Hg4Zn3Cd3S6Te4 (Cm)

This crystal was modelled from Mg2Cd3S3Te2 (R3m; itself made from CdS by substitution) by replacing Mg by Hg, then replacing 50% of the Cd by Zn in an ordered pattern.

The geometry is from r2SCAN (our DFT code, 500 eV cutoff) under symmetry constraints. Values from PBEsol (our DFT code) and the machine-learned potential SevenNet-0 follow a separate relaxation.

Computing times, on virtual CPUs of a shared AMD EPYC server
Method | k-points | One run
r2SCAN (our DFT code) | 5×3×5 | 2.2 min on 4 CPUs
r2SCAN (VASP) | 5×3×5 | not given
PBEsol (our DFT code) | 5×3×5 | 2.4 min on 2 CPUs
r2SCAN+SOC (our DFT code) | 5×3×5 | 2.2 min on 8 CPUs
MS0 (VASP) | 5×3×5 | not given
HSE06 (our DFT code) | 3×2×3 | 84 s on 4 CPUs
SCAN0 (VASP) | 3×2×3 | not given
SevenNet-0 | n/a | under 1 s on 1 CPU
One run is the wall time to compute the 20-atom cell from scratch, at fixed geometry with those k-points, plus any analysis of its bands, orbitals and charges, which differs between methods.

The formation energy's elemental references include the S8 molecule.

The crystal is monoclinic (Cm). Its primitive cell in POSCAR format:
Hg4Zn3Cd3S6Te4
1.0
-4.2264 0 0
0 -7.3962 0.0332
2.1132 1.1537 17.4831
Hg S Zn Cd Te
4 6 3 3 4
Direct
0.997 0.9813 0.994
0.4955 0.5007 0.9911
0.3985 0.805 0.7969
0.9018 0.2983 0.8036
0.4239 0.4809 0.8479
0.9251 0.9732 0.8501
0.2222 0.0963 0.4443
0.7167 0.5562 0.4334
0.1328 0.3934 0.2656
0.6287 0.8611 0.2573
0.289 0.1075 0.578
0.1996 0.4018 0.3991
0.1125 0.7009 0.225
0.7887 0.5897 0.5773
0.7016 0.9018 0.4033
0.611 0.2054 0.2219
0.3185 0.7917 0.6369
0.8206 0.2603 0.6411
0.036 0.6691 0.072
0.5306 0.1753 0.0611

At 0 K, SevenNet-0 finds no imaginary vibration in a supercell of 40 atoms.

Method | Formation energy (eV/atom) | Volume per atom (Å³) | Bulk modulus (GPa)
r2SCAN | −0.483 | 27.33 | n/a
PBEsol | −0.369 | 26.62 | n/a
SevenNet-0 | −0.393 | 28.27 | 44

It has no band gap in r2SCAN. The force field Stillinger-Weber disagrees on the bulk modulus, giving 63 GPa.